Relaxed structures: AlNbO4

In AlNbO4, every Al atom was replaced by Sc, Y or La. Each began in the structure of AlNbO4, and the atoms and the lattice relaxed within its symmetry.

AlNbO4 (F-43m), relaxed in vdW-DF3-opt1 (Quantum ESPRESSO):
{"group": "F-43m", "cell": {"a": 8.302}, "sites": [["Al", "4a", 0, 0, 0], ["Nb", "4c", 0.25, 0.25, 0.25], ["O", "16e", 0.1221, 0.1221, 0.1221]]}

ScNbO4 (F-43m), relaxed in PBEsol (our DFT code):
{"group": "F-43m", "cell": {"a": 8.776}, "sites": [["Nb", "4c", 0.25, 0.25, 0.25], ["O", "16e", 0.129, 0.129, 0.129], ["Sc", "4a", 0, 0, 0]]}

ScNbO4 (F-43m), relaxed in vdW-DF3-opt1 (Quantum ESPRESSO):
{"group": "F-43m", "cell": {"a": 8.794}, "sites": [["Nb", "4c", 0.25, 0.25, 0.25], ["O", "16e", 0.1288, 0.1288, 0.1288], ["Sc", "4a", 0, 0, 0]]}

ScNbO4 (F-43m), relaxed in r2SCAN+D3(BJ)-ATM (our DFT code):
{"group": "F-43m", "cell": {"a": 8.789}, "sites": [["Nb", "4c", 0.25, 0.25, 0.25], ["O", "16e", 0.1291, 0.1291, 0.1291], ["Sc", "4a", 0, 0, 0]]}

ScNbO4 (F-43m), relaxed in HSE06 (VASP):
{"group": "F-43m", "cell": {"a": 8.779}, "sites": [["Nb", "4c", 0.25, 0.25, 0.25], ["O", "16e", 0.1296, 0.1296, 0.1296], ["Sc", "4a", 0, 0, 0]]}

YNbO4 (F-43m), relaxed in PBEsol (our DFT code):
{"group": "F-43m", "cell": {"a": 9.137}, "sites": [["Nb", "4c", 0.25, 0.25, 0.25], ["O", "16e", 0.1336, 0.1336, 0.1336], ["Y", "4a", 0, 0, 0]]}

YNbO4 (F-43m), relaxed in vdW-DF3-opt1 (Quantum ESPRESSO):
{"group": "F-43m", "cell": {"a": 9.159}, "sites": [["Nb", "4c", 0.25, 0.25, 0.25], ["O", "16e", 0.1335, 0.1335, 0.1335], ["Y", "4a", 0, 0, 0]]}

YNbO4 (F-43m), relaxed in r2SCAN+D3(BJ)-ATM (our DFT code):
{"group": "F-43m", "cell": {"a": 9.16}, "sites": [["Nb", "4c", 0.25, 0.25, 0.25], ["O", "16e", 0.1339, 0.1339, 0.1339], ["Y", "4a", 0, 0, 0]]}

YNbO4 (F-43m), relaxed in HSE06 (VASP):
{"group": "F-43m", "cell": {"a": 9.131}, "sites": [["Nb", "4c", 0.25, 0.25, 0.25], ["O", "16e", 0.1341, 0.1341, 0.1341], ["Y", "4a", 0, 0, 0]]}

LaNbO4 (F-43m), relaxed in r2SCAN (our DFT code):
{"group": "F-43m", "cell": {"a": 9.508}, "sites": [["La", "4a", 0, 0, 0], ["Nb", "4c", 0.25, 0.25, 0.25], ["O", "16e", 0.1379, 0.1379, 0.1379]]}

LaNbO4 (F-43m), relaxed in PBEsol (our DFT code):
{"group": "F-43m", "cell": {"a": 9.462}, "sites": [["La", "4a", 0, 0, 0], ["Nb", "4c", 0.25, 0.25, 0.25], ["O", "16e", 0.1375, 0.1375, 0.1375]]}

LaNbO4 (F-43m), relaxed in vdW-DF3-opt1 (Quantum ESPRESSO):
{"group": "F-43m", "cell": {"a": 9.496}, "sites": [["La", "4a", 0, 0, 0], ["Nb", "4c", 0.25, 0.25, 0.25], ["O", "16e", 0.1375, 0.1375, 0.1375]]}

LaNbO4 (F-43m), relaxed in r2SCAN+D3(BJ)-ATM (our DFT code):
{"group": "F-43m", "cell": {"a": 9.498}, "sites": [["La", "4a", 0, 0, 0], ["Nb", "4c", 0.25, 0.25, 0.25], ["O", "16e", 0.1379, 0.1379, 0.1379]]}

LaNbO4 (F-43m), relaxed in HSE06 (VASP):
{"group": "F-43m", "cell": {"a": 9.463}, "sites": [["La", "4a", 0, 0, 0], ["Nb", "4c", 0.25, 0.25, 0.25], ["O", "16e", 0.138, 0.138, 0.138]]}

ScNbO4 (F-43m), held on the lattice of AlNbO4, relaxed in r2SCAN (our DFT code):
{"group": "F-43m", "cell": {"a": 8.273}, "sites": [["Nb", "4c", 0.25, 0.25, 0.25], ["O", "16e", 0.1271, 0.1271, 0.1271], ["Sc", "4a", 0, 0, 0]]}

ScNbO4 (F-43m), held on the lattice of AlNbO4, relaxed in PBEsol (our DFT code):
{"group": "F-43m", "cell": {"a": 8.282}, "sites": [["Nb", "4c", 0.25, 0.25, 0.25], ["O", "16e", 0.127, 0.127, 0.127], ["Sc", "4a", 0, 0, 0]]}

ScNbO4 (F-43m), held on the lattice of AlNbO4, relaxed in vdW-DF3-opt1 (Quantum ESPRESSO):
{"group": "F-43m", "cell": {"a": 8.302}, "sites": [["Nb", "4c", 0.25, 0.25, 0.25], ["O", "16e", 0.1269, 0.1269, 0.1269], ["Sc", "4a", 0, 0, 0]]}

ScNbO4 (F-43m), held on the lattice of AlNbO4, relaxed in r2SCAN+D3(BJ)-ATM (our DFT code):
{"group": "F-43m", "cell": {"a": 8.265}, "sites": [["Nb", "4c", 0.25, 0.25, 0.25], ["O", "16e", 0.127, 0.127, 0.127], ["Sc", "4a", 0, 0, 0]]}

ScNbO4 (F-43m), held on the lattice of AlNbO4, relaxed in HSE06 (VASP):
{"group": "F-43m", "cell": {"a": 8.249}, "sites": [["Nb", "4c", 0.25, 0.25, 0.25], ["O", "16e", 0.1274, 0.1274, 0.1274], ["Sc", "4a", 0, 0, 0]]}
